Relaxed structures: Hf2ZrCo3

Films of Hf2ZrCo3 with (110) faces were cut to different thicknesses. Each has the bulk's composition, and bare surfaces. The in-plane lattice was held at the bulk's, and all atoms relaxed.

The (110) surface of Hf2ZrCo3 (P4/mmm), 4.4 Å film, spin-polarized, relaxed in PBEsol:
12
Lattice="9.406 0 0 0 4.4066 0 0 0 15.1972" pbc="T T F"
Zr 0 2.203 6.437
Hf 3.146 2.203 6.475
Hf 6.26 2.203 6.475
Co 1.575 0 6.822
Co 4.703 0 6.793
Co 7.831 0 6.822
Co 1.575 2.203 8.375
Co 4.703 2.203 8.404
Co 7.831 2.203 8.375
Hf 3.146 0 8.722
Hf 6.26 0 8.722
Zr 0 0 8.76

The (110) surface of Hf2ZrCo3 (P4/mmm), 4.4 Å film, spin-polarized, relaxed in r2SCAN (doubtful):
12
Lattice="9.559 0 0 0 4.4984 0 0 0 15.1972" pbc="T T F"
Zr 0 2.249 6.438
Hf 3.204 2.249 6.477
Hf 6.355 2.249 6.477
Co 1.61 0 6.804
Co 4.779 0 6.778
Co 7.949 0 6.804
Co 1.61 2.249 8.393
Co 4.779 2.249 8.42
Co 7.949 2.249 8.393
Hf 3.204 0 8.72
Hf 6.355 0 8.72
Zr 0 0 8.76

The (110) surface of Hf2ZrCo3 (P4/mmm), 6.6 Å film, spin-polarized, relaxed in PBEsol:
18
Lattice="9.406 0 0 0 4.4066 0 0 0 17.3944" pbc="T T F"
Zr 0 2.203 6.413
Hf 3.145 2.203 6.473
Hf 6.261 2.203 6.473
Co 1.579 0 6.728
Co 4.703 0 6.728
Co 7.827 0 6.728
Zr 0 0 8.697
Hf 3.145 0 8.697
Hf 6.261 0 8.697
Co 1.595 2.203 8.697
Co 4.703 2.203 8.697
Co 7.811 2.203 8.697
Co 1.579 0 10.666
Co 4.703 0 10.667
Co 7.827 0 10.666
Hf 3.145 2.203 10.922
Hf 6.261 2.203 10.922
Zr 0 2.203 10.981

The (110) surface of Hf2ZrCo3 (P4/mmm), 6.6 Å film, spin-polarized, relaxed in r2SCAN (doubtful):
18
Lattice="9.559 0 0 0 4.4984 0 0 0 17.3944" pbc="T T F"
Zr 0 2.249 6.369
Hf 3.187 2.249 6.458
Hf 6.372 2.249 6.458
Co 1.621 0 6.671
Co 4.779 0 6.674
Co 7.937 0 6.671
Zr 0 0 8.697
Hf 3.195 0 8.697
Hf 6.364 0 8.697
Co 1.623 2.249 8.697
Co 4.779 2.249 8.697
Co 7.936 2.249 8.697
Co 1.621 0 10.724
Co 4.779 0 10.72
Co 7.937 0 10.724
Hf 3.187 2.249 10.936
Hf 6.372 2.249 10.936
Zr 0 2.249 11.026

The (110) surface of Hf2ZrCo3 (P4/mmm), 8.8 Å film, spin-polarized, relaxed in PBEsol:
24
Lattice="9.406 0 0 0 4.4066 0 0 0 19.5916" pbc="T T F"
Zr 0 2.203 6.404
Hf 3.144 2.203 6.472
Hf 6.262 2.203 6.472
Co 1.584 0 6.752
Co 4.703 0 6.765
Co 7.822 0 6.752
Co 1.593 2.203 8.58
Co 4.703 2.203 8.627
Co 7.813 2.203 8.58
Zr 0 0 8.686
Hf 3.138 0 8.708
Hf 6.268 0 8.708
Zr 0 2.203 10.905
Hf 3.138 2.203 10.884
Hf 6.268 2.203 10.884
Co 1.593 0 11.012
Co 4.703 0 10.965
Co 7.813 0 11.012
Co 1.584 2.203 12.84
Co 4.703 2.203 12.827
Co 7.822 2.203 12.84
Hf 3.144 0 13.12
Hf 6.262 0 13.12
Zr 0 0 13.187

The (110) surface of Hf2ZrCo3 (P4/mmm), 8.8 Å film, spin-polarized, relaxed in r2SCAN (doubtful):
24
Lattice="9.559 0 0 0 4.4984 0 0 0 19.5916" pbc="T T F"
Zr 0 2.249 6.329
Hf 3.2 2.249 6.418
Hf 6.359 2.249 6.418
Co 1.623 0 6.671
Co 4.779 0 6.687
Co 7.936 0 6.671
Co 1.62 2.249 8.597
Co 4.779 2.249 8.615
Co 7.939 2.249 8.597
Zr 0 0 8.655
Hf 3.195 0 8.676
Hf 6.364 0 8.676
Zr 0 2.249 10.937
Hf 3.195 2.249 10.916
Hf 6.364 2.249 10.916
Co 1.62 0 10.995
Co 4.779 0 10.976
Co 7.939 0 10.995
Co 1.623 2.249 12.921
Co 4.779 2.249 12.905
Co 7.936 2.249 12.921
Hf 3.2 0 13.174
Hf 6.359 0 13.174
Zr 0 0 13.262
